Relaxed structures: CrPS4

In CrPS4, the spins of the Cr atoms were started parallel, alternating in sign from one plane of Cr to the next, or absent. Indices refer to the conventional cell of the ordered crystal (C2/m). The atoms, the lattice and the sizes of the moments relaxed in each state.

CrPS4 (C2/m), spins ferromagnetic, relaxed in rev-vdW-DF2 (VASP):
{"group": "C2/m", "cell": {"a": 10.889, "b": 7.221, "c": 6.071, "beta": 92.17}, "sites": [["Cr", "4g", 0, 0.2538, 0], ["P", "4i", 0.2038, 0.5, 0.8367], ["S", "4i", 0.1038, 0, 0.1946], ["S", "4i", 0.1282, 0.5, 0.1508], ["S", "8j", 0.1342, 0.2634, 0.7001]]}

CrPS4 (C2/m), spins ferromagnetic, relaxed in optB88-vdW (SIESTA):
{"group": "C2/m", "cell": {"a": 11.03, "b": 7.28, "c": 6.094, "beta": 92.13}, "sites": [["Cr", "4g", 0, 0.2532, 0], ["P", "4i", 0.2052, 0.5, 0.8372], ["S", "4i", 0.1022, 0, 0.1982], ["S", "4i", 0.1273, 0.5, 0.1542], ["S", "8j", 0.1347, 0.2617, 0.6995]]}

CrPS4 (C2/m), spins alternating (110) planes, relaxed in rev-vdW-DF2 (VASP):
{"group": "C2/m", "cell": {"a": 10.946, "b": 7.117, "c": 6.093, "beta": 91.58}, "sites": [["Cr", "4g", 0, 0.2517, 0], ["P", "4i", 0.2041, 0.5, 0.838], ["S", "4i", 0.1044, 0, 0.1988], ["S", "4i", 0.1283, 0.5, 0.1512], ["S", "8j", 0.1339, 0.2609, 0.7012]]}

CrPS4 (C2/m), spins alternating (110) planes, relaxed in optB88-vdW (SIESTA):
{"group": "C2/m", "cell": {"a": 11.079, "b": 7.204, "c": 6.108, "beta": 91.66}, "sites": [["Cr", "4g", 0, 0.252, 0], ["P", "4i", 0.2057, 0.5, 0.8387], ["S", "4i", 0.1025, 0, 0.2013], ["S", "4i", 0.1274, 0.5, 0.155], ["S", "8j", 0.1345, 0.2601, 0.7007]]}

CrPS4 (C2/m), no spin, relaxed in rev-vdW-DF2 (VASP):
{"group": "C2/m", "cell": {"a": 11.697, "b": 6.411, "c": 5.574, "beta": 92.93}, "sites": [["Cr", "4g", 0, 0.2054, 0], ["P", "4i", 0.2351, 0.5, 0.0061], ["S", "4i", 0.076, 0.5, 0.7781], ["S", "4i", 0.0929, 0, 0.7527], ["S", "8j", 0.1649, 0.2428, 0.2324]]}

CrPS4 (C2/m), no spin, relaxed in optB88-vdW (SIESTA):
{"group": "C2/m", "cell": {"a": 11.87, "b": 6.519, "c": 5.623, "beta": 92.94}, "sites": [["Cr", "4g", 0, 0.2047, 0], ["P", "4i", 0.2334, 0.5, 0.0102], ["S", "4i", 0.0759, 0.5, 0.7767], ["S", "4i", 0.09, 0, 0.7507], ["S", "8j", 0.1632, 0.2431, 0.2348]]}
